Relaxed structures: Pb2TiSnO6

In Pb2TiSnO6, every Pb atom was replaced by Ca or Ba. Each began in the structure of Pb2TiSnO6, and the atoms and the lattice relaxed within its symmetry.

Ca2TiSnO6 (P4mm), unstable to distortion according to a learned potential, relaxed in PBEsol (VASP) (doubtful):
{"group": "P4mm", "cell": {"a": 3.901, "c": 8.212}, "sites": [["Ca", "1a", 0, 0, 0.0473], ["Ca", "1a", 0, 0, 0.5873], ["O", "1b", 0.5, 0.5, 0.0021], ["O", "1b", 0.5, 0.5, 0.5216], ["O", "2c", 0, 0.5, 0.2256], ["O", "2c", 0, 0.5, 0.7589], ["Sn", "1b", 0.5, 0.5, 0.2787], ["Ti", "1b", 0.5, 0.5, 0.7845]]}

Ca2TiSnO6 (P4mm), unstable to distortion according to a learned potential, relaxed in r2SCAN (VASP):
{"group": "P4mm", "cell": {"a": 3.93, "c": 8.078}, "sites": [["Ca", "1a", 0, 0, 0.0429], ["Ca", "1a", 0, 0, 0.5769], ["O", "1b", 0.5, 0.5, 0.0046], ["O", "1b", 0.5, 0.5, 0.522], ["O", "2c", 0, 0.5, 0.2345], ["O", "2c", 0, 0.5, 0.7602], ["Sn", "1b", 0.5, 0.5, 0.2742], ["Ti", "1b", 0.5, 0.5, 0.78]]}

Ca2TiSnO6 (P4mm), unstable to distortion according to a learned potential, relaxed in PBEsol+U (SIESTA):
{"group": "P4mm", "cell": {"a": 3.919, "c": 8.299}, "sites": [["Ca", "1a", 0, 0, 0.048], ["Ca", "1a", 0, 0, 0.5884], ["O", "1b", 0.5, 0.5, 0.0024], ["O", "1b", 0.5, 0.5, 0.5235], ["O", "2c", 0, 0.5, 0.2225], ["O", "2c", 0, 0.5, 0.7582], ["Sn", "1b", 0.5, 0.5, 0.2813], ["Ti", "1b", 0.5, 0.5, 0.7852]]}

Ba2TiSnO6 (P4/mmm), unstable to distortion according to a learned potential, relaxed in PBEsol+U (SIESTA):
{"group": "P4/mmm", "cell": {"a": 4.085, "c": 8.125}, "sites": [["Ba", "2g", 0, 0, 0.2565], ["O", "2e", 0, 0.5, 0.5], ["O", "2f", 0, 0.5, 0], ["O", "2h", 0.5, 0.5, 0.2595], ["Sn", "1c", 0.5, 0.5, 0], ["Ti", "1d", 0.5, 0.5, 0.5]]}

Ca2TiSnO6 (P4mm), held on the lattice of Pb2TiSnO6, relaxed in PBEsol (VASP):
{"group": "P4mm", "cell": {"a": 3.993, "c": 8.174}, "sites": [["Ca", "1a", 0, 0, 0.0516], ["Ca", "1a", 0, 0, 0.5913], ["O", "1b", 0.5, 0.5, 0.001], ["O", "1b", 0.5, 0.5, 0.5204], ["O", "2c", 0, 0.5, 0.2263], ["O", "2c", 0, 0.5, 0.7585], ["Sn", "1b", 0.5, 0.5, 0.2749], ["Ti", "1b", 0.5, 0.5, 0.7812]]}

Ca2TiSnO6 (P4mm), held on the lattice of Pb2TiSnO6, relaxed in r2SCAN (VASP):
{"group": "P4mm", "cell": {"a": 4.01, "c": 8.158}, "sites": [["Ca", "1a", 0, 0, 0.0491], ["Ca", "1a", 0, 0, 0.5844], ["O", "1b", 0.5, 0.5, 0.0021], ["O", "1b", 0.5, 0.5, 0.5198], ["O", "2c", 0, 0.5, 0.232], ["O", "2c", 0, 0.5, 0.7592], ["Sn", "1b", 0.5, 0.5, 0.2729], ["Ti", "1b", 0.5, 0.5, 0.7796]]}

Ca2TiSnO6 (P4mm), held on the lattice of Pb2TiSnO6, relaxed in PBEsol+U (SIESTA):
{"group": "P4mm", "cell": {"a": 4.024, "c": 8.216}, "sites": [["Ca", "1a", 0, 0, 0.0518], ["Ca", "1a", 0, 0, 0.5918], ["O", "1b", 0.5, 0.5, 0.0019], ["O", "1b", 0.5, 0.5, 0.5228], ["O", "2c", 0, 0.5, 0.224], ["O", "2c", 0, 0.5, 0.7582], ["Sn", "1b", 0.5, 0.5, 0.2763], ["Ti", "1b", 0.5, 0.5, 0.7811]]}
